Relaxed structures: Ge3SiC6

In Ge3SiC6, every Ge atom was replaced by Sn or Pb. Each began in the structure of Ge3SiC6, and the atoms and the lattice relaxed within its symmetry.

Ge3SiC6 (R3m), unstable to distortion according to a learned potential, relaxed in rev-vdW-DF2 (VASP):
{"group": "R3m", "cell": {"a": 2.867, "c": 45.868}, "sites": [["C", "3a", 0, 0, 0.234], ["C", "3a", 0, 0, 0.4284], ["C", "3a", 0, 0, 0.4604], ["C", "3a", 0, 0, 0.5779], ["C", "3a", 0, 0, 0.8061], ["C", "3a", 0, 0, 0.8386], ["Ge", "3a", 0, 0, 0.0188], ["Ge", "3a", 0, 0, 0.0741], ["Ge", "3a", 0, 0, 0.1907], ["Si", "3a", 0, 0, 0.6212]]}

Ge3SiC6 (R3m), unstable to distortion according to a learned potential, relaxed in BEEF-vdW (VASP):
{"group": "R3m", "cell": {"a": 2.882, "c": 46.513}, "sites": [["C", "3a", 0, 0, 0.1616], ["C", "3a", 0, 0, 0.1937], ["C", "3a", 0, 0, 0.423], ["C", "3a", 0, 0, 0.5392], ["C", "3a", 0, 0, 0.5709], ["C", "3a", 0, 0, 0.7669], ["Ge", "3a", 0, 0, 0.8098], ["Ge", "3a", 0, 0, 0.9249], ["Ge", "3a", 0, 0, 0.9796], ["Si", "3a", 0, 0, 0.3804]]}

Sn3SiC6 (R3m), unstable to distortion according to a learned potential, relaxed in r2SCAN+rVV10 (VASP):
{"group": "R3m", "cell": {"a": 3.06, "c": 49.214}, "sites": [["C", "3a", 0, 0, 0.2362], ["C", "3a", 0, 0, 0.4319], ["C", "3a", 0, 0, 0.4606], ["C", "3a", 0, 0, 0.5798], ["C", "3a", 0, 0, 0.8067], ["C", "3a", 0, 0, 0.8359], ["Si", "3a", 0, 0, 0.6195], ["Sn", "3a", 0, 0, 0.0138], ["Sn", "3a", 0, 0, 0.0743], ["Sn", "3a", 0, 0, 0.1912]]}

Sn3SiC6 (R3m), unstable to distortion according to a learned potential, relaxed in rev-vdW-DF2 (VASP):
{"group": "R3m", "cell": {"a": 3.019, "c": 50.618}, "sites": [["C", "3a", 0, 0, 0.165], ["C", "3a", 0, 0, 0.193], ["C", "3a", 0, 0, 0.4201], ["C", "3a", 0, 0, 0.5388], ["C", "3a", 0, 0, 0.5664], ["C", "3a", 0, 0, 0.7626], ["Si", "3a", 0, 0, 0.381], ["Sn", "3a", 0, 0, 0.8082], ["Sn", "3a", 0, 0, 0.9258], ["Sn", "3a", 0, 0, 0.989]]}

Sn3SiC6 (R3m), unstable to distortion according to a learned potential, relaxed in BEEF-vdW (VASP):
{"group": "R3m", "cell": {"a": 3.079, "c": 50.092}, "sites": [["C", "3a", 0, 0, 0.2367], ["C", "3a", 0, 0, 0.4329], ["C", "3a", 0, 0, 0.4609], ["C", "3a", 0, 0, 0.58], ["C", "3a", 0, 0, 0.807], ["C", "3a", 0, 0, 0.8355], ["Si", "3a", 0, 0, 0.6192], ["Sn", "3a", 0, 0, 0.0122], ["Sn", "3a", 0, 0, 0.0743], ["Sn", "3a", 0, 0, 0.1914]]}

Pb3SiC6 (R3m), unstable to distortion according to a learned potential, relaxed in rev-vdW-DF2 (VASP):
{"group": "R3m", "cell": {"a": 3.033, "c": 55.701}, "sites": [["C", "3a", 0, 0, 0.2464], ["C", "3a", 0, 0, 0.4346], ["C", "3a", 0, 0, 0.4587], ["C", "3a", 0, 0, 0.5846], ["C", "3a", 0, 0, 0.8046], ["C", "3a", 0, 0, 0.8287], ["Pb", "3a", 0, 0, 0.0078], ["Pb", "3a", 0, 0, 0.0737], ["Pb", "3a", 0, 0, 0.1902], ["Si", "3a", 0, 0, 0.6207]]}

Pb3SiC6 (R3m), unstable to distortion according to a learned potential, relaxed in BEEF-vdW (VASP):
{"group": "R3m", "cell": {"a": 3.082, "c": 56.648}, "sites": [["C", "3a", 0, 0, 0.1714], ["C", "3a", 0, 0, 0.1951], ["C", "3a", 0, 0, 0.4151], ["C", "3a", 0, 0, 0.5411], ["C", "3a", 0, 0, 0.5648], ["C", "3a", 0, 0, 0.7538], ["Pb", "3a", 0, 0, 0.8105], ["Pb", "3a", 0, 0, 0.9251], ["Pb", "3a", 0, 0, 0.993], ["Si", "3a", 0, 0, 0.3801]]}
